Relaxed structures: YSc4N5

One point defect at a time was put into YSc4N5: N vacancy (site 3 of 3); Y-on-Sc antisite (site 1 of 2). The perfect cell has 30 atoms. Its lattice was held, and the atoms relaxed.

A neutral N vacancy (site 3 of 3) in YSc4N5 (Immm), 30-atom cell, relaxed in PBE (Quantum ESPRESSO):
29
Lattice="-4.6112 3.2429 0 4.6112 6.4858 0 2.3056 -1.6215 -8.1279" pbc="T T T"
N 0.001 1.605 -8.099
N 4.61 1.638 -8.099
Y 2.321 4.86 -8.111
N 4.611 4.864 -8.095
Y 6.901 4.868 -8.111
Sc 0.015 0.068 -6.537
Sc 0 3.243 -6.461
Sc 4.596 3.175 -6.537
N 2.292 -0.003 -6.389
N 2.319 3.246 -6.389
N 2.306 6.486 -6.377
N -0.013 1.614 -4.88
Sc 2.306 1.621 -4.852
N 0.013 4.872 -4.88
Sc -2.19 1.61 -4.846
Sc 2.19 4.876 -4.846
Sc 0 3.243 -3.269
N 2.306 6.486 -3.251
Sc 0.019 0.061 -3.217
N -2.314 3.239 -3.241
N 2.314 3.247 -3.241
Sc -0.019 6.425 -3.217
N 0 8.107 -1.763
N 0.013 1.615 -1.744
Sc -2.306 4.864 -1.678
N -0.013 4.871 -1.744
Sc 2.332 4.863 -1.7
Sc 2.279 8.109 -1.7
Y 0 3.243 -0.012

A neutral Y-on-Sc antisite (site 1 of 2) in YSc4N5 (Immm), 30-atom cell, relaxed in PBE (Quantum ESPRESSO):
30
Lattice="-4.6112 3.2429 0 4.6112 6.4858 0 2.3056 -1.6215 -8.1279" pbc="T T T"
Y -2.292 1.633 -8.117
N 0 1.621 -8.127
Y 2.292 1.61 -8.117
N -0.004 4.825 -8.067
Y 2.306 4.864 -8.106
N 4.615 4.904 -8.067
N 2.306 0 -6.392
Sc -0.001 3.246 -6.448
N 2.31 3.242 -6.394
Sc 4.611 3.243 -6.427
N 2.301 6.486 -6.394
Sc 4.612 6.482 -6.448
Sc -2.304 1.623 -4.855
N 0 1.621 -4.881
Sc 2.304 1.62 -4.855
N 0.006 4.864 -4.88
Sc 2.306 4.864 -4.87
N 4.605 4.865 -4.88
Sc 0.014 0.014 -3.294
N -2.306 3.243 -3.25
Sc -0.014 3.229 -3.294
N 2.302 3.197 -3.292
Sc 0 6.486 -3.301
N 2.309 6.532 -3.292
Sc -2.306 1.646 -1.69
N 0 1.621 -1.739
Sc -2.305 4.84 -1.69
N -0.067 4.863 -1.735
Y 2.306 4.864 -1.665
N 0.067 8.109 -1.735
